Relaxed structures: SnMoS4

In SnMoS4, one Sn atom in 4 was replaced by Cu, In or Bi. All runs used one cell of 24 atoms, in which the atoms and the lattice relaxed.

Cu substituting for Sn in SnMoS4 (P-6m2), 1 in 4, relaxed in PBE+D3(BJ) (GPAW):
{"group": "P-6m2", "cell": {"a": 6.629, "c": 11.804}, "sites": [["Cu", "1a", 0, 0, 0], ["Mo", "1d", "1/3", "2/3", 0.5], ["Mo", "3k", 0.3334, 0.1667, 0.5], ["S", "2g", 0, 0, 0.3721], ["S", "2h", "1/3", "2/3", 0.1404], ["S", "6n", 0.3185, 0.1592, 0.1351], ["S", "6n", 0.5001, 0.0003, 0.3718], ["Sn", "3j", 0.001, 0.5005, 0]]}

Cu substituting for Sn in SnMoS4 (P-6m2), 1 in 4, relaxed in LDA (CP2K):
{"group": "P-6m2", "cell": {"a": 6.582, "c": 11.599}, "sites": [["Cu", "1a", 0, 0, 0], ["Mo", "1d", "1/3", "2/3", 0.5], ["Mo", "3k", 0.3334, 0.1667, 0.5], ["S", "2g", 0, 0, 0.3706], ["S", "2h", "1/3", "2/3", 0.1415], ["S", "6n", 0.317, 0.1585, 0.1353], ["S", "6n", 0.5001, 0.0003, 0.3702], ["Sn", "3j", 0.001, 0.5005, 0]]}

In substituting for Sn in SnMoS4 (P-6m2), 1 in 4, relaxed in PBE+D3(BJ) (GPAW):
{"group": "P-6m2", "cell": {"a": 6.709, "c": 11.951}, "sites": [["In", "1a", 0, 0, 0], ["Mo", "1d", "1/3", "2/3", 0.5], ["Mo", "3k", 0.3333, 0.1667, 0.5], ["S", "2g", 0, 0, 0.3743], ["S", "2h", "1/3", "2/3", 0.1375], ["S", "6n", 0.0002, 0.5001, 0.3744], ["S", "6n", 0.3373, 0.1687, 0.1393], ["Sn", "3j", 0.5011, 0.0023, 0]]}

In substituting for Sn in SnMoS4 (P-6m2), 1 in 4, relaxed in LDA (CP2K):
{"group": "P-6m2", "cell": {"a": 6.658, "c": 11.75}, "sites": [["In", "1a", 0, 0, 0], ["Mo", "1d", "1/3", "2/3", 0.5], ["Mo", "3k", 0.3334, 0.1667, 0.5], ["S", "2g", 0, 0, 0.3728], ["S", "2h", "1/3", "2/3", 0.1386], ["S", "6n", 0.0002, 0.5001, 0.3729], ["S", "6n", 0.3374, 0.1687, 0.1403], ["Sn", "3j", 0.501, 0.0021, 0]]}

Bi substituting for Sn in SnMoS4 (P-6m2), 1 in 4, relaxed in PBE+D3(BJ) (GPAW):
{"group": "P-6m2", "cell": {"a": 6.764, "c": 11.912}, "sites": [["Bi", "1a", 0, 0, 0], ["Mo", "1d", "1/3", "2/3", 0.5], ["Mo", "3k", 0.3332, 0.1666, 0.5], ["S", "2g", 0, 0, 0.3744], ["S", "2h", "1/3", "2/3", 0.137], ["S", "6n", 0.0004, 0.5002, 0.3745], ["S", "6n", 0.3486, 0.1743, 0.1425], ["Sn", "3j", 0.5009, 0.0018, 0]]}

Bi substituting for Sn in SnMoS4 (P-6m2), 1 in 4, relaxed in LDA (CP2K):
{"group": "P-6m2", "cell": {"a": 6.707, "c": 11.75}, "sites": [["Bi", "1a", 0, 0, 0], ["Mo", "1d", "1/3", "2/3", 0.5], ["Mo", "3k", 0.3332, 0.1666, 0.5], ["S", "2g", 0, 0, 0.3734], ["S", "2h", "1/3", "2/3", 0.1377], ["S", "6n", 0.0004, 0.5002, 0.3734], ["S", "6n", 0.3508, 0.1754, 0.1445], ["Sn", "3j", 0.5012, 0.0025, 0]]}
